Relaxed structures: Ti7C3N4

Biaxial strain was applied to Ti7C3N4 in the (001) plane. Positive strain is tensile. The atoms and the rest of the lattice relaxed, so that the only stress is the imposed one.

Ti7C3N4 (I4mm), relaxed in r2SCAN (VASP):
{"group": "I4mm", "cell": {"a": 3.023, "c": 29.986}, "sites": [["C", "2a", 0, 0, 0.2138], ["C", "2a", 0, 0, 0.3565], ["C", "2a", 0, 0, 0.9296], ["N", "2a", 0, 0, 0.0714], ["N", "2a", 0, 0, 0.5013], ["N", "2a", 0, 0, 0.6422], ["N", "2a", 0, 0, 0.7851], ["Ti", "2a", 0, 0, 0.143], ["Ti", "2a", 0, 0, 0.2855], ["Ti", "2a", 0, 0, 0.429], ["Ti", "2a", 0, 0, 0.5721], ["Ti", "2a", 0, 0, 0.7134], ["Ti", "2a", 0, 0, 0.8574], ["Ti", "2a", 0, 0, 0.9996]]}

Ti7C3N4 (I4mm), +1% biaxial strain in the (001) plane, relaxed in PBEsol (VASP):
{"group": "I4mm", "cell": {"a": 3.029, "c": 29.616}, "sites": [["C", "2a", 0, 0, 0.2139], ["C", "2a", 0, 0, 0.3567], ["C", "2a", 0, 0, 0.9294], ["N", "2a", 0, 0, 0.0714], ["N", "2a", 0, 0, 0.5011], ["N", "2a", 0, 0, 0.6424], ["N", "2a", 0, 0, 0.7852], ["Ti", "2a", 0, 0, 0.1428], ["Ti", "2a", 0, 0, 0.2855], ["Ti", "2a", 0, 0, 0.4292], ["Ti", "2a", 0, 0, 0.5719], ["Ti", "2a", 0, 0, 0.7136], ["Ti", "2a", 0, 0, 0.8571], ["Ti", "2a", 0, 0, 0.9999]]}

Ti7C3N4 (I4mm), +2% biaxial strain in the (001) plane, relaxed in PBEsol (VASP):
{"group": "I4mm", "cell": {"a": 3.059, "c": 29.491}, "sites": [["C", "2a", 0, 0, 0.2138], ["C", "2a", 0, 0, 0.3567], ["C", "2a", 0, 0, 0.9294], ["N", "2a", 0, 0, 0.0715], ["N", "2a", 0, 0, 0.501], ["N", "2a", 0, 0, 0.6423], ["N", "2a", 0, 0, 0.7852], ["Ti", "2a", 0, 0, 0], ["Ti", "2a", 0, 0, 0.1427], ["Ti", "2a", 0, 0, 0.2855], ["Ti", "2a", 0, 0, 0.4292], ["Ti", "2a", 0, 0, 0.5719], ["Ti", "2a", 0, 0, 0.7137], ["Ti", "2a", 0, 0, 0.8569]]}

Ti7C3N4 (I4mm), +3% biaxial strain in the (001) plane, relaxed in PBEsol (VASP):
{"group": "I4mm", "cell": {"a": 3.089, "c": 29.371}, "sites": [["C", "2a", 0, 0, 0.2138], ["C", "2a", 0, 0, 0.3568], ["C", "2a", 0, 0, 0.9294], ["N", "2a", 0, 0, 0.0715], ["N", "2a", 0, 0, 0.501], ["N", "2a", 0, 0, 0.6423], ["N", "2a", 0, 0, 0.7852], ["Ti", "2a", 0, 0, 0.0001], ["Ti", "2a", 0, 0, 0.1427], ["Ti", "2a", 0, 0, 0.2855], ["Ti", "2a", 0, 0, 0.4293], ["Ti", "2a", 0, 0, 0.5718], ["Ti", "2a", 0, 0, 0.7138], ["Ti", "2a", 0, 0, 0.8568]]}

Ti7C3N4 (I4mm), +3% biaxial strain in the (001) plane, relaxed in r2SCAN (VASP):
{"group": "I4mm", "cell": {"a": 3.114, "c": 29.579}, "sites": [["C", "2a", 0, 0, 0.2137], ["C", "2a", 0, 0, 0.3567], ["C", "2a", 0, 0, 0.9296], ["N", "2a", 0, 0, 0.0715], ["N", "2a", 0, 0, 0.5013], ["N", "2a", 0, 0, 0.6422], ["N", "2a", 0, 0, 0.7851], ["Ti", "2a", 0, 0, 0.1428], ["Ti", "2a", 0, 0, 0.2855], ["Ti", "2a", 0, 0, 0.4291], ["Ti", "2a", 0, 0, 0.5719], ["Ti", "2a", 0, 0, 0.7137], ["Ti", "2a", 0, 0, 0.857], ["Ti", "2a", 0, 0, 0]]}

Ti7C3N4 (I4mm), +3% biaxial strain in the (001) plane, other dimensions held, relaxed in PBEsol (VASP):
{"group": "I4mm", "cell": {"a": 3.089, "c": 29.742}, "sites": [["C", "2a", 0, 0, 0.2138], ["C", "2a", 0, 0, 0.3567], ["C", "2a", 0, 0, 0.9295], ["N", "2a", 0, 0, 0.0715], ["N", "2a", 0, 0, 0.5011], ["N", "2a", 0, 0, 0.6423], ["N", "2a", 0, 0, 0.7852], ["Ti", "2a", 0, 0, 0.1428], ["Ti", "2a", 0, 0, 0.2855], ["Ti", "2a", 0, 0, 0.4292], ["Ti", "2a", 0, 0, 0.5719], ["Ti", "2a", 0, 0, 0.7137], ["Ti", "2a", 0, 0, 0.8569], ["Ti", "2a", 0, 0, 0]]}
